Relaxed structures: NaSn2As2

In NaSn2As2, a fraction x of the Na atoms was replaced by Li. Every composition used one cell of 10 atoms with 2 of these sites, and the atoms and the lattice relaxed.

NaSn2As2 (C2/m), relaxed in PBE:
{"group": "C2/m", "cell": {"a": 7.044, "b": 4.072, "c": 9.641, "beta": 104.2}, "sites": [["As", "4i", 0.0931, 0.5, 0.7801], ["Na", "2a", 0, 0, 0], ["Sn", "4i", 0.2104, 0, 0.6334]]}

NaSn2As2 (C2/m), relaxed in r2SCAN:
{"group": "C2/m", "cell": {"a": 6.947, "b": 4.048, "c": 9.588, "beta": 105.25}, "sites": [["As", "4i", 0.0871, 0.5, 0.7801], ["Na", "2a", 0, 0, 0], ["Sn", "4i", 0.1989, 0, 0.6343]]}

NaLiSn4As4 (P2/m), relaxed in r2SCAN:
{"group": "P2/m", "cell": {"a": 7.031, "b": 3.965, "c": 9.209, "beta": 102.39}, "sites": [["As", "2m", 0.3904, 0, 0.2149], ["As", "2n", 0.0978, 0.5, 0.7947], ["Li", "1a", 0, 0, 0], ["Na", "1e", 0.5, 0.5, 0], ["Sn", "2m", 0.2318, 0, 0.6447], ["Sn", "2n", 0.2673, 0.5, 0.3676]]}

LiSn2As2 (C2/m), relaxed in PBE:
{"group": "C2/m", "cell": {"a": 7.009, "b": 4.042, "c": 8.833, "beta": 105.23}, "sites": [["As", "4i", 0.1042, 0.5, 0.8107], ["Li", "2a", 0, 0, 0], ["Sn", "4i", 0.2163, 0, 0.6454]]}
